Relaxed structures: Ga2NAs

One point defect at a time was put into Ga2NAs: N vacancy (site 1 of 4); As vacancy (site 1 of 4). The perfect cell has 32 atoms. Its lattice was held, and the atoms relaxed.

Ga2NAs (Cm), relaxed in r2SCAN:
{"group": "Cm", "cell": {"a": 13.334, "b": 3.598, "c": 12.361, "beta": 117.71}, "sites": [["As", "2a", 0.1829, 0.5, 0.4955], ["As", "2a", 0.1937, 0.5, 0.0136], ["As", "2a", 0.42, 0.5, 0.7861], ["As", "2a", 0.4445, 0, 0.0773], ["Ga", "2a", 0.0299, 0, 0.2154], ["Ga", "2a", 0.2183, 0.5, 0.7034], ["Ga", "2a", 0.2379, 0, 0.9244], ["Ga", "2a", 0.2653, 0.5, 0.234], ["Ga", "2a", 0.2767, 0, 0.4561], ["Ga", "2a", 0.4791, 0, 0.4027], ["Ga", "2a", 0.497, 0.5, 0.641], ["Ga", "2a", 0.4981, 0, 0.9214], ["N", "2a", 0.1668, 0, 0.743], ["N", "2a", 0.2093, 0, 0.2763], ["N", "2a", 0.4352, 0.5, 0.3169], ["N", "2a", 0.4453, 0, 0.5429]]}

A neutral N vacancy (site 1 of 4) in Ga2NAs (Cm), 32-atom cell, relaxed in r2SCAN:
31
Lattice="-6.6669 1.7991 -0.04 0 7.1963 0 -0.8527 -1.7991 -10.9484" pbc="T T T"
Ga -1.242 3.629 -10.168
Ga -1.278 -0.036 -10.068
Ga -4.437 1.848 -10.133
Ga -4.382 5.339 -10.105
As -0.991 1.822 -8.662
As -0.989 5.366 -8.593
N -4.538 1.807 -8.156
N -4.521 5.385 -8.146
Ga -5.458 3.603 -7.723
Ga -5.435 7.188 -7.712
Ga -2.847 1.806 -7.06
Ga -2.852 5.383 -7.015
N -2.711 0.015 -5.985
N -2.714 3.578 -5.962
As -6.12 3.616 -5.442
As -6.143 7.165 -5.409
Ga -0.962 0.018 -5.015
Ga -0.99 3.572 -4.982
Ga -3.935 3.539 -4.368
Ga -3.929 7.245 -4.387
N -3.97 1.791 -3.466
N -1.157 0.062 -3.06
N -1.364 3.542 -3.038
Ga -2.511 5.486 -2.819
Ga -2.223 1.738 -2.563
Ga -5.861 1.822 -2.455
Ga -6.487 5.418 -1.987
As -5.392 7.216 -0.971
As -5.469 3.594 -0.899
As -2.477 5.391 -0.296
As -2.533 1.795 -0.143

A neutral N vacancy (site 1 of 4) in Ga2NAs (Cm), 32-atom cell, relaxed in PBE:
31
Lattice="-6.7556 1.8155 -0.0376 0 7.2619 0 -0.8592 -1.8155 -11.1199" pbc="T T T"
Ga -1.196 3.65 -10.371
Ga -4.484 1.87 -10.262
Ga -1.29 -0.039 -10.24
Ga -4.359 5.376 -10.203
As -0.998 1.839 -8.806
As -0.999 5.402 -8.743
N -4.592 1.824 -8.268
N -4.57 5.432 -8.244
Ga -5.535 3.632 -7.831
Ga -5.512 7.256 -7.827
Ga -2.875 1.826 -7.171
Ga -2.876 5.43 -7.113
N -2.748 0.019 -6.078
N -2.749 3.613 -6.049
As -6.211 3.65 -5.522
As -6.241 7.235 -5.498
Ga -0.989 0.023 -5.083
Ga -1.014 3.604 -5.047
Ga -3.999 7.329 -4.475
Ga -3.996 3.568 -4.448
N -4.033 1.813 -3.524
N -1.193 0.065 -3.106
N -1.401 3.567 -3.083
Ga -2.567 5.548 -2.87
Ga -2.269 1.754 -2.613
Ga -5.967 1.838 -2.486
Ga -6.601 5.476 -2.01
As -5.388 7.264 -1.029
As -5.529 3.635 -0.909
As -2.49 5.428 -0.3
As -2.582 1.815 -0.149

A neutral As vacancy (site 1 of 4) in Ga2NAs (Cm), 32-atom cell, relaxed in r2SCAN:
31
Lattice="-6.6669 1.7991 -0.04 0 7.1963 0 -0.8527 -1.7991 -10.9484" pbc="T T T"
Ga -1.212 -0.064 -10.076
Ga -1.25 3.654 -10.066
Ga -4.391 1.767 -10.029
Ga -4.483 5.439 -10.045
As -0.974 1.797 -8.64
As -0.874 5.391 -8.461
N -4.531 1.82 -8.069
N -4.574 5.384 -8.087
Ga -5.449 3.595 -7.656
Ga -5.373 7.212 -7.25
Ga -2.87 5.371 -7.079
Ga -2.813 1.82 -7.025
N -2.703 -0.037 -6.043
N -2.792 3.617 -5.982
As -6.371 3.604 -5.426
Ga -1.024 -0.366 -5.02
Ga -1.064 3.941 -5.004
Ga -4.189 7.193 -4.761
Ga -4.136 3.611 -4.531
N -4.057 1.751 -3.627
N -4.09 5.455 -3.59
N -1.188 -0.048 -3.054
N -1.239 3.645 -3.042
Ga -2.226 1.756 -2.7
Ga -2.276 5.439 -2.59
Ga -5.818 1.795 -2.458
Ga -5.861 5.404 -2.434
As -5.398 3.589 -0.892
As -5.452 7.208 -0.871
As -2.457 1.776 -0.186
As -2.519 5.426 -0.117

A neutral As vacancy (site 1 of 4) in Ga2NAs (Cm), 32-atom cell, relaxed in PBE:
31
Lattice="-6.7556 1.8155 -0.0376 0 7.2619 0 -0.8592 -1.8155 -11.1199" pbc="T T T"
Ga -1.218 -0.067 -10.254
Ga -1.257 3.689 -10.247
Ga -4.521 5.488 -10.159
Ga -4.408 1.784 -10.134
As -0.985 1.814 -8.775
As -0.884 5.438 -8.595
N -4.583 1.846 -8.174
N -4.635 5.424 -8.197
Ga -5.519 3.626 -7.76
Ga -5.453 7.279 -7.316
Ga -2.907 5.418 -7.191
Ga -2.843 1.839 -7.125
N -2.732 -0.035 -6.135
N -2.83 3.65 -6.075
As -6.469 3.638 -5.507
Ga -1.04 -0.387 -5.104
Ga -1.084 3.999 -5.085
Ga -4.237 7.259 -4.839
Ga -4.197 3.644 -4.619
N -4.118 1.769 -3.691
N -4.151 5.502 -3.653
N -1.211 -0.047 -3.11
N -1.265 3.673 -3.097
Ga -2.259 1.775 -2.766
Ga -2.315 5.486 -2.649
Ga -5.9 1.818 -2.509
Ga -5.945 5.445 -2.484
As -5.436 3.621 -0.898
As -5.497 7.273 -0.884
As -2.501 1.79 -0.194
As -2.562 5.478 -0.13
